Crystal record: Hf5CrMn6 (Immm)

Hf5CrMn6 was modelled from V5CrMn6 (Immm) by replacing V by Hf.

r2SCAN: meta-GGA DFT (VASP), gave the structure
MACE-MPA-0: machine-learned potential, relaxed for itself

Computing times, on virtual CPUs of a shared Intel Xeon server
Method | k-points | One run
r2SCAN (VASP) | 7×7×7 | 10 min on 16 CPUs
MACE-MPA-0 | n/a | under 1 s on 1 CPU
One run is the wall time to compute the 12-atom cell from scratch, at fixed geometry with those k-points, plus any analysis of its bands, orbitals and charges, which differs between methods.

r2SCAN tends to overstate a metal's moments. The formation energy's elemental references include antiferromagnetic fcc Mn. The spins were started parallel, and another order may lie lower.

The crystal is orthorhombic, Immm (No. 71), with a = 4.575 Å, b = 6.656 Å, c = 13.664 Å. Its sites are Hf 2a (0, 0, 0), 4i (0, 0, 0.3153), 4j (1/2, 0, 0.1611); Cr 2d (0, 1/2, 0); Mn 4h (0, 0.224, 1/2), 8l (0, 0.281, 0.1487).

Property | Method and value
Formation energy (eV/atom) | MACE-MPA-0 gives −0.114
Volume per atom (Å³) | MACE-MPA-0 gives 15.07
Bulk modulus (GPa) | MACE-MPA-0 gives 126

At 0 K, MACE-MPA-0 finds no imaginary vibration in a supercell of 48 atoms.